Tetragonal YCo4B4 from first principles

The starting structure is Materials Project mp-1105964.

VASP relaxed the atoms and the lattice in PBE, with PBE PAW potentials (B, Co, Y_sv), a 520 eV cutoff, Gaussian smearing of 0.1 eV and 5×5×4 k-points along the computed cell's own vectors. The spins are collinear and spin–orbit coupling is left out, so no moment has an orbital part. An atom's moment is the part within a sphere round it, so the atoms' moments needn't add up to the cell's.

Computing times, on virtual CPUs of a shared Intel Xeon server
Method | k-points | Work | Runs | Total CPU time
PBE (VASP) | 5×5×4 | 1 cell of 18 atoms, relaxed | 4 | 36 min
A total includes any relaxation, mostly from another method's geometry, and further runs for band edges, spin states, other properties or references, whose cells and meshes can differ.

The PBE formation energy is against the pure elements, each relaxed by the same method, and has no fitted corrections. In a test on known compounds, such values lay typically 0.05 eV per atom from measured enthalpies, and over 0.18 in one case of ten. It doesn't show whether the crystal is stable against other compounds.

The crystal is tetragonal (P42/nmc). Its 18-atom cell in POSCAR format:
YCo4B4
1.0
5.0038 0 0
0 5.0038 0
0 0 6.9744
B Co Y
8 8 2
Direct
0.8249 0.5 0.1598
0.1751 0.5 0.1598
0 0.3249 0.6598
0 0.6751 0.6598
0.6751 0 0.3402
0.3249 0 0.3402
0.5 0.1751 0.8402
0.5 0.8249 0.8402
0.254 0.5 0.8642
0.746 0.5 0.8642
0 0.754 0.3642
0 0.246 0.3642
0.246 0 0.6358
0.754 0 0.6358
0.5 0.746 0.1358
0.5 0.254 0.1358
0 0 0
0.5 0.5 0.5

Spin moments in μB, in the same order of atoms:
PBE: 0.00 0.00 0.00 0.00 0.00 0.00 0.00 0.00 0.00 0.00 0.00 0.00 0.00 0.00 0.00 0.00 0.00 0.00

Property | Method and value
Net spin moment of the 18-atom cell | PBE gives 0.00 μB
Formation energy | PBE gives −0.507 eV/atom
Volume | PBE gives 9.70 Å³ per atom

In PBE the state given has no atom with a moment of 0.1 μB or more, and no gap or one of under 0.1 eV. Its spins started with sizes of 2.5 μB on Co. The crystal was first relaxed from a start with parallel spins, and two other patterns of signs were then tried at that geometry. Both ended with much the same moments as the first. An order that wasn't tried may lie lower. The relaxation kept the symmetry of the atoms and their starting spins. Any distortions of under 0.02 Å were then averaged out.